Relaxed structures: IrCo

A uniaxial stress strained IrCo along [11-20]. Positive strain is tensile. Indices refer to the conventional cell of the ordered crystal (R-3m). On the cubic axes of the simpler crystal in which Co and Ir aren't told apart, [11-20] is of the type <110>. The atoms and the rest of the lattice relaxed, so that the only stress is the imposed one.

IrCo (R-3m), spin-polarized, not the ground state, relaxed in PBE (GPAW):
{"group": "R-3m", "cell": {"a": 2.663, "c": 12.622}, "sites": [["Co", "3b", 0, 0, 0.5], ["Ir", "3a", 0, 0, 0]]}

IrCo (R-3m), -0.8% uniaxial strain along [11-20], spin-polarized, not the ground state, relaxed in PBE (GPAW):
{"group": "C2/m", "cell": {"a": 4.624, "b": 2.642, "c": 4.491, "beta": 110.27}, "sites": [["Co", "2d", 0, 0.5, 0.5], ["Ir", "2a", 0, 0, 0]]}

IrCo (R-3m), +0.8% uniaxial strain along [11-20], spin-polarized, not the ground state, relaxed in PBE (GPAW):
{"group": "C2/m", "cell": {"a": 4.601, "b": 2.684, "c": 4.468, "beta": 109.87}, "sites": [["Co", "2d", 0, 0.5, 0.5], ["Ir", "2a", 0, 0, 0]]}

IrCo (R-3m), +1.6% uniaxial strain along [11-20], spin-polarized, not the ground state, relaxed in PBE (GPAW):
{"group": "C2/m", "cell": {"a": 4.589, "b": 2.706, "c": 4.457, "beta": 109.68}, "sites": [["Co", "2d", 0, 0.5, 0.5], ["Ir", "2a", 0, 0, 0]]}

IrCo (R-3m), +1.6% uniaxial strain along [11-20], other dimensions held, spin-polarized, not the ground state, relaxed in PBE (GPAW):
{"group": "C2/m", "cell": {"a": 4.612, "b": 2.706, "c": 4.48, "beta": 110.07}, "sites": [["Co", "2d", 0, 0.5, 0.5], ["Ir", "2a", 0, 0, 0]]}
